Magnetic moments of Co2SO6 (P42/mnm)

The starting structure is that of Cr2TeO6 (P42/mnm), with Cr replaced by Co, and Te replaced by S.

VASP relaxed the atoms and the lattice in PBE+U, with PBE PAW potentials (O, S, Co), a 520 eV cutoff, Gaussian smearing of 0.05 eV, U = 3.32 eV on Co d and 5×5×3 k-points along the computed cell's own vectors. r2SCAN was run once at that geometry, with no U, from the same starting spins. The spins are collinear and spin–orbit coupling is left out, so no moment has an orbital part. An atom's moment is the part within a sphere round it, so the atoms' moments needn't add up to the cell's. In a test, such moments on V to Ni lay typically 0.2 to 0.4 μB from measured ordered moments. In a test, a search of spin orders like the one below ended with antiparallel spins for three in four known antiferromagnets, and with parallel ones for seven in eight ferromagnets.

Computing times, on virtual CPUs of a shared Intel Xeon server
Method | k-points | Work | Runs | Total CPU time
PBE+U (VASP) | 5×5×3 | 1 cell of 18 atoms, relaxed | 16 | 59 min
r2SCAN (VASP) | 5×5×3 | 1 cell of 18 atoms, fixed geometry | 1 | 9.5 min
A total includes any relaxation, mostly from another method's geometry, and further runs for band edges, spin states, other properties or references, whose cells and meshes can differ.

The PBE+U formation energy is against the pure elements, each relaxed by the same method but with no U on Co. It includes the fitted corrections of Wang et al. (2021) that the Materials Project uses: −0.687 eV for each O and −1.638 eV for each Co. In a test on known compounds, such values lay typically 0.05 eV per atom from measured enthalpies, and over 0.18 in one case of ten. It doesn't show whether the crystal is stable against other compounds.

The crystal is tetragonal (P42/mnm). Its 18-atom cell in POSCAR format:
Co2SO6
1.0
4.3645 0 0
0 4.3645 0
0 0 8.6132
O S Co
12 2 4
Direct
0.7307 0.2693 0
0.2307 0.2307 0.5
0.7693 0.7693 0.5
0.2693 0.7307 0
0.3142 0.6858 0.6473
0.6858 0.3142 0.6473
0.3142 0.6858 0.3527
0.1858 0.1858 0.1473
0.8142 0.8142 0.1473
0.8142 0.8142 0.8527
0.6858 0.3142 0.3527
0.1858 0.1858 0.8527
0 0 0
0.5 0.5 0.5
0 0 0.3322
0.5 0.5 0.1678
0.5 0.5 0.8322
0 0 0.6678

Spin moments in μB, in the same order of atoms:
PBE+U: 0.00 0.00 0.00 0.00 0.00 0.00 0.00 0.00 0.00 0.00 0.00 0.00 0.00 0.00 2.99 −2.99 2.99 −2.99
r2SCAN: 0.00 0.00 0.00 0.00 −0.01 −0.01 0.01 −0.01 −0.01 0.01 0.01 0.01 0.00 0.00 2.90 −2.90 2.90 −2.90

Property | Method and value
Net spin moment of the 18-atom cell | PBE+U gives 0.00 μB, r2SCAN gives 0.00 μB
Formation energy | PBE+U gives −1.159 eV/atom
Volume | PBE+U gives 9.12 Å³ per atom

In PBE+U the state given has antiparallel spins that cancel, and a gap at the computed k-points. Its spins started with sizes of 4 μB on Co. The crystal was first relaxed from a start with parallel spins, and two other patterns of signs were then tried at that geometry. The lower lay 133 meV per atom of Co below the first state, so it was relaxed in its turn and is the one given. The first had parallel spins, with a net moment of 16.00 μB for this cell. An order that wasn't tried may lie lower. The same was done from low starting moments on Co, which ended 31 meV per atom higher, with no moment on Co. The relaxation kept the symmetry of the atoms and their starting spins. Any distortions of under 0.02 Å were then averaged out.